Computed properties of CuAgMnSnSe4 (I-4)

CuAgMnSnSe4 was built from Cu2HgSnSe4 (I-42m) by replacing 50% of the Cu by Ag in an ordered pattern, then replacing Hg by Mn.

Our DFT code relaxed the cell in r2SCAN, with our DFT code's soft PAW datasets, plane waves to 500 eV, Gaussian smearing of 0.1 eV. That geometry also served for PBEsol+SOC (VASP). A copy was also relaxed with PBEsol (our DFT code).

Computing times, on virtual CPUs of a shared AMD EPYC server
Method | k-points | One run
r2SCAN (our DFT code) | 9×9×9 | 3.2 min on 8 CPUs
r2SCAN (VASP) | 9×9×9 | not given
PBEsol (our DFT code) | 9×9×9 | 5.2 min on 2 CPUs
PBEsol+SOC (VASP) | 9×9×9 | not given
HSE06 (our DFT code) | 5×5×5 | 90 s on 8 CPUs
PBEsol+DMFT (w2dynamics) | 6×6×6 | not given
One run is the wall time to compute the 8-atom cell from scratch, at fixed geometry with those k-points, plus any analysis of its bands, orbitals and charges, which differs between methods. DMFT's k-points and times are for primitive cells, which can have fewer atoms, and one run covers its bands and all the iterations of its loop.

The formation energy's elemental references include antiferromagnetic fcc Mn. The density of states is a broadened average over interpolated bands, and can be 20% or more from the value at the Fermi level itself. Bulk CuAgMnSnSe4 was computed with parallel spins. At its relaxed geometry under PBEsol, the lower of two antiparallel starts ends within 15 meV per magnetic atom, so the true order is left open.

The crystal is tetragonal (I-4). Its primitive cell in POSCAR format:
CuAgMnSnSe4
1.0
-2.9423 2.9423 5.8418
2.9423 -2.9423 5.8418
2.9423 2.9423 -5.8418
Ag Cu Se Sn Mn
1 1 4 1 1
Direct
0.25 0.75 0.5
0.75 0.25 0.5
0.1032 0.607 0.9668
0.393 0.3597 0.4962
0.6403 0.1365 0.0332
0.8635 0.8968 0.5038
0.5 0.5 0
0 0 0

At 0 K, the machine-learned potential PET-OMat-S finds no imaginary vibration in a supercell of 64 atoms.

Method | Formation energy (eV/atom) | Spin moment per atom (μB) | Volume per atom (Å³) | Density of states at E_F (states/eV per atom)
r2SCAN | −0.473 | 0.62 | 25.29 | 0.04
PBEsol | −0.240 | 0.59 | 24.29 | 0.21
PBEsol+SOC | n/a | 0.61 | n/a | 0.11

It has no band gap in r2SCAN, and the states at the Fermi level are mainly Se p and Cu d. Dynamical mean-field theory (PBEsol+DMFT in w2dynamics; U = 6 eV and J = 0.76 eV on Mn d; a static U of 3 eV on Se p) describes the paramagnet at 600 K. Such results depend on U and J, and a gap is typically 0.6 eV off. The paramagnet is an insulator, whose states are 3% Mn d just below the gap and 45% just above. It has a gap of about 0.4 eV and unscreened d moments of up to 4.5 μB.